GaB3Sb3As (Pmm2)

This crystal was built from GaAl3As4 (Pmm2; itself made from AlAs by substitution) by replacing 75% of the As by Sb in an ordered pattern, then replacing Al by B.

How was it computed?
We optimised the atoms and lattice with plane-wave r2SCAN in our DFT code, keeping the symmetry. For comparison we relaxed it with the hybrid HSE06 (VASP) and PBEsol (our DFT code).

Computing times, on virtual CPUs of a shared AMD EPYC server
Method | k-points | One run
r2SCAN (our DFT code) | 6×3×4 | 39 s on 1 CPU
r2SCAN (VASP) | 6×3×4 | not given
PBEsol (our DFT code) | 6×3×4 | 24 s on 1 CPU
LAK (VASP) | 6×3×4 | not given
HSE06 (VASP) | 4×2×3 | not given
One run is the wall time to compute the 8-atom cell from scratch, at fixed geometry with those k-points, plus any analysis of its bands, orbitals and charges, which differs between methods. Semilocal runs correct the energies, forces and stresses of HSE06 (VASP) for a coarse k-mesh, and a single run's time leaves them out.

Spin-orbit coupling is left out of the properties listed below, though the crystal holds Sb. The HSE06 k-mesh is coarse, which can put its gap about 0.1 eV off.

Where are the atoms?
data_GaB3Sb3As
_symmetry_space_group_name_H-M 'Pmm2'
_symmetry_Int_Tables_number 25
_cell_length_a 3.778
_cell_length_b 7.551
_cell_length_c 5.397
_cell_angle_alpha 90
_cell_angle_beta 90
_cell_angle_gamma 90
loop_
_atom_site_label
_atom_site_fract_x
_atom_site_fract_y
_atom_site_fract_z
B1 0.5 0.2492 0.4918
B2 0 0.5 0.9858
Ga1 0 0 0.0315
As1 0.5 0 0.3026
Sb1 0 0.2638 0.7333
Sb2 0.5 0.5 0.23

What does the calculation predict?
Property | Method and value
Band gap (eV) | r2SCAN gives 0.57, HSE06 gives 0.91, PBEsol gives 0.27
Formation energy (eV/atom) | r2SCAN gives 0.195, HSE06 gives 0.190, PBEsol gives 0.261
Volume per atom (Å³) | r2SCAN gives 19.25, HSE06 gives 19.08, PBEsol gives 18.96
Bulk modulus (GPa) | PBEsol gives 93

In r2SCAN the gap is indirect; the valence edge is mainly B p, Sb p and As p.

What is known of its stability?
At 0 K, r2SCAN finds no imaginary vibration at the zone centre. In r2SCAN it is unstable against its elements.